PbZnSeTe (Fmmm)

The starting structure is that of InTe (I4/mcm), with In replaced by equal parts of Zn and Pb and half of the Te replaced by Se in one ordered arrangement.

PBEsol: plane-wave DFT (GPAW), gave the structure
PET-OMat-S: machine-learned potential, relaxed for itself

Computing times, on virtual CPUs of a shared server
Method | k-points | One run
PBEsol (GPAW) | 7×7×7 | 3.3 min on 6 CPUs
r2SCAN (VASP) | 7×7×7 | not given
PET-OMat-S | n/a | under 1 s on 1 CPU
One run is the wall time to compute the 8-atom cell from scratch, at fixed geometry with those k-points, plus any analysis of its bands, orbitals and charges, which differs between methods.

A machine-learned potential finds that this structure, once disturbed, distorts and gains at least 309 meV per atom. The density of states is a broadened average over interpolated bands, and can be 20% or more from the value at the Fermi level itself.

Property | Method and value
Formation energy (eV/atom) | PBEsol gives −0.039, PET-OMat-S gives −0.091
Volume per atom (Å³) | PBEsol gives 27.12, PET-OMat-S gives 29.76
Density of states at E_F (states/eV per atom) | PBEsol gives 0.33
Highest phonon at Γ (cm⁻¹) | PET-OMat-S gives 142

It has no band gap in PBEsol.

At 0 K, local-orbital revPBE in the program SIESTA finds it unstable, with imaginary vibration at the zone centre (down to 60i cm⁻¹).

data_PbZnSeTe
_symmetry_space_group_name_H-M 'Fmmm'
_symmetry_Int_Tables_number 69
_cell_length_a 7.577
_cell_length_b 8.445
_cell_length_c 13.561
_cell_angle_alpha 90
_cell_angle_beta 90
_cell_angle_gamma 90
loop_
_atom_site_label
_atom_site_fract_x
_atom_site_fract_y
_atom_site_fract_z
Zn1 0.25 0.25 0.25
Se1 0 0.2824 0
Te1 0 0 0.2172
Pb1 0.223 0 0